Relaxed structures: ScZr2ZnN

In ScZr2ZnN, every Zn atom was replaced by Mg or Hg. Each began in the structure of ScZr2ZnN, and the atoms and the lattice relaxed within its symmetry.

ScZr2ZnN (P4/mmm), relaxed in SG4 (VASP):
{"group": "P4/mmm", "cell": {"a": 4.405, "c": 4.331}, "sites": [["N", "1b", 0, 0, 0.5], ["Sc", "1a", 0, 0, 0], ["Zn", "1c", 0.5, 0.5, 0], ["Zr", "2e", 0, 0.5, 0.5]]}

ScZr2ZnN (P4/mmm), relaxed in rev-vdW-DF2 (VASP):
{"group": "P4/mmm", "cell": {"a": 4.43, "c": 4.349}, "sites": [["N", "1b", 0, 0, 0.5], ["Sc", "1a", 0, 0, 0], ["Zn", "1c", 0.5, 0.5, 0], ["Zr", "2e", 0, 0.5, 0.5]]}

ScZr2ZnN (P4/mmm), relaxed in r2SCAN+D3(BJ)+SOC (our DFT code):
{"group": "P4/mmm", "cell": {"a": 4.419, "c": 4.332}, "sites": [["N", "1b", 0, 0, 0.5], ["Sc", "1a", 0, 0, 0], ["Zn", "1c", 0.5, 0.5, 0], ["Zr", "2e", 0, 0.5, 0.5]]}

ScZr2ZnN (P4/mmm), relaxed in HSE06 (our DFT code):
{"group": "P4/mmm", "cell": {"a": 4.43, "c": 4.361}, "sites": [["N", "1b", 0, 0, 0.5], ["Sc", "1a", 0, 0, 0], ["Zn", "1c", 0.5, 0.5, 0], ["Zr", "2e", 0, 0.5, 0.5]]}

ScZr2ZnN (P4/mmm), relaxed in LDA (CP2K):
{"group": "P4/mmm", "cell": {"a": 4.372, "c": 4.276}, "sites": [["N", "1b", 0, 0, 0.5], ["Sc", "1a", 0, 0, 0], ["Zn", "1c", 0.5, 0.5, 0], ["Zr", "2e", 0, 0.5, 0.5]]}

ScZr2MgN (P4/mmm), relaxed in SG4 (VASP):
{"group": "P4/mmm", "cell": {"a": 4.484, "c": 4.455}, "sites": [["Mg", "1c", 0.5, 0.5, 0], ["N", "1b", 0, 0, 0.5], ["Sc", "1a", 0, 0, 0], ["Zr", "2e", 0, 0.5, 0.5]]}

ScZr2MgN (P4/mmm), relaxed in rev-vdW-DF2 (VASP):
{"group": "P4/mmm", "cell": {"a": 4.507, "c": 4.465}, "sites": [["Mg", "1c", 0.5, 0.5, 0], ["N", "1b", 0, 0, 0.5], ["Sc", "1a", 0, 0, 0], ["Zr", "2e", 0, 0.5, 0.5]]}

ScZr2MgN (P4/mmm), relaxed in r2SCAN+D3(BJ)+SOC (our DFT code):
{"group": "P4/mmm", "cell": {"a": 4.502, "c": 4.454}, "sites": [["Mg", "1c", 0.5, 0.5, 0], ["N", "1b", 0, 0, 0.5], ["Sc", "1a", 0, 0, 0], ["Zr", "2e", 0, 0.5, 0.5]]}

ScZr2HgN (P4/mmm), relaxed in PBEsol (our DFT code):
{"group": "P4/mmm", "cell": {"a": 4.441, "c": 4.393}, "sites": [["Hg", "1c", 0.5, 0.5, 0], ["N", "1b", 0, 0, 0.5], ["Sc", "1a", 0, 0, 0], ["Zr", "2e", 0, 0.5, 0.5]]}

ScZr2HgN (P4/mmm), relaxed in SG4 (VASP):
{"group": "P4/mmm", "cell": {"a": 4.441, "c": 4.402}, "sites": [["Hg", "1c", 0.5, 0.5, 0], ["N", "1b", 0, 0, 0.5], ["Sc", "1a", 0, 0, 0], ["Zr", "2e", 0, 0.5, 0.5]]}

ScZr2HgN (P4/mmm), relaxed in rev-vdW-DF2 (VASP):
{"group": "P4/mmm", "cell": {"a": 4.467, "c": 4.424}, "sites": [["Hg", "1c", 0.5, 0.5, 0], ["N", "1b", 0, 0, 0.5], ["Sc", "1a", 0, 0, 0], ["Zr", "2e", 0, 0.5, 0.5]]}

ScZr2HgN (P4/mmm), relaxed in r2SCAN+D3(BJ)+SOC (our DFT code):
{"group": "P4/mmm", "cell": {"a": 4.452, "c": 4.403}, "sites": [["Hg", "1c", 0.5, 0.5, 0], ["N", "1b", 0, 0, 0.5], ["Sc", "1a", 0, 0, 0], ["Zr", "2e", 0, 0.5, 0.5]]}

ScZr2HgN (P4/mmm), relaxed in HSE06 (our DFT code):
{"group": "P4/mmm", "cell": {"a": 4.463, "c": 4.427}, "sites": [["Hg", "1c", 0.5, 0.5, 0], ["N", "1b", 0, 0, 0.5], ["Sc", "1a", 0, 0, 0], ["Zr", "2e", 0, 0.5, 0.5]]}

ScZr2HgN (P4/mmm), relaxed in LDA (CP2K):
{"group": "P4/mmm", "cell": {"a": 4.407, "c": 4.352}, "sites": [["Hg", "1c", 0.5, 0.5, 0], ["N", "1b", 0, 0, 0.5], ["Sc", "1a", 0, 0, 0], ["Zr", "2e", 0, 0.5, 0.5]]}

ScZr2MgN (P4/mmm), held on the lattice of ScZr2ZnN, relaxed in r2SCAN (our DFT code):
{"group": "P4/mmm", "cell": {"a": 4.438, "c": 4.357}, "sites": [["Mg", "1c", 0.5, 0.5, 0], ["N", "1b", 0, 0, 0.5], ["Sc", "1a", 0, 0, 0], ["Zr", "2e", 0, 0.5, 0.5]]}

ScZr2MgN (P4/mmm), held on the lattice of ScZr2ZnN, relaxed in PBEsol (our DFT code):
{"group": "P4/mmm", "cell": {"a": 4.403, "c": 4.32}, "sites": [["Mg", "1c", 0.5, 0.5, 0], ["N", "1b", 0, 0, 0.5], ["Sc", "1a", 0, 0, 0], ["Zr", "2e", 0, 0.5, 0.5]]}

ScZr2MgN (P4/mmm), held on the lattice of ScZr2ZnN, relaxed in SG4 (VASP):
{"group": "P4/mmm", "cell": {"a": 4.406, "c": 4.331}, "sites": [["Mg", "1c", 0.5, 0.5, 0], ["N", "1b", 0, 0, 0.5], ["Sc", "1a", 0, 0, 0], ["Zr", "2e", 0, 0.5, 0.5]]}

ScZr2MgN (P4/mmm), held on the lattice of ScZr2ZnN, relaxed in rev-vdW-DF2 (VASP):
{"group": "P4/mmm", "cell": {"a": 4.43, "c": 4.349}, "sites": [["Mg", "1c", 0.5, 0.5, 0], ["N", "1b", 0, 0, 0.5], ["Sc", "1a", 0, 0, 0], ["Zr", "2e", 0, 0.5, 0.5]]}

ScZr2MgN (P4/mmm), held on the lattice of ScZr2ZnN, relaxed in r2SCAN+D3(BJ)+SOC (our DFT code):
{"group": "P4/mmm", "cell": {"a": 4.419, "c": 4.332}, "sites": [["Mg", "1c", 0.5, 0.5, 0], ["N", "1b", 0, 0, 0.5], ["Sc", "1a", 0, 0, 0], ["Zr", "2e", 0, 0.5, 0.5]]}

ScZr2MgN (P4/mmm), held on the lattice of ScZr2ZnN, relaxed in HSE06 (our DFT code):
{"group": "P4/mmm", "cell": {"a": 4.43, "c": 4.361}, "sites": [["Mg", "1c", 0.5, 0.5, 0], ["N", "1b", 0, 0, 0.5], ["Sc", "1a", 0, 0, 0], ["Zr", "2e", 0, 0.5, 0.5]]}

ScZr2MgN (P4/mmm), held on the lattice of ScZr2ZnN, relaxed in LDA (CP2K):
{"group": "P4/mmm", "cell": {"a": 4.372, "c": 4.276}, "sites": [["Mg", "1c", 0.5, 0.5, 0], ["N", "1b", 0, 0, 0.5], ["Sc", "1a", 0, 0, 0], ["Zr", "2e", 0, 0.5, 0.5]]}
